Relaxed structures: VMo3

Films of VMo3 with (010) faces were cut to different thicknesses. Each has the bulk's composition, and bare surfaces. Indices refer to the conventional cell of the ordered crystal (Cmmm). On the cubic axes of the simpler crystal in which V and Mo aren't told apart, (010) is of the type {110}. The in-plane lattice was held at the bulk's, and all atoms relaxed.

The (010) surface of VMo3 (Cmmm), 4.4 Å film, relaxed in PBEsol (VASP):
8
Lattice="8.6373 0 0 0 3.0954 0 0 0 15.2053" pbc="T T F"
V 0 1.548 6.538
Mo 2.019 0 6.596
Mo 6.618 0 6.596
Mo 4.319 1.548 6.648
Mo 4.319 0 8.557
Mo 2.019 1.548 8.609
Mo 6.618 1.548 8.609
V 0 0 8.668

The (010) surface of VMo3 (Cmmm), 6.6 Å film, relaxed in PBEsol (VASP):
12
Lattice="8.6373 0 0 0 3.0954 0 0 0 17.4105" pbc="T T F"
Mo 2.091 0 6.543
Mo 6.546 0 6.543
V 0 1.548 6.618
Mo 4.319 1.548 6.574
V 0 0 8.705
Mo 4.319 0 8.705
Mo 2.1 1.548 8.705
Mo 6.537 1.548 8.705
V 0 1.548 10.792
Mo 4.319 1.548 10.836
Mo 2.091 0 10.867
Mo 6.546 0 10.867

The (010) surface of VMo3 (Cmmm), 8.8 Å film, relaxed in PBEsol (VASP):
16
Lattice="8.6373 0 0 0 3.0954 0 0 0 19.6158" pbc="T T F"
Mo 2.072 0 6.561
Mo 6.565 0 6.561
V 0 1.548 6.642
Mo 4.319 1.548 6.589
V 0 0 8.721
Mo 4.319 0 8.679
Mo 2.105 1.548 8.704
Mo 6.532 1.548 8.704
Mo 2.105 0 10.911
Mo 6.532 0 10.911
V 0 1.548 10.895
Mo 4.319 1.548 10.937
V 0 0 12.974
Mo 4.319 0 13.027
Mo 2.072 1.548 13.055
Mo 6.565 1.548 13.055
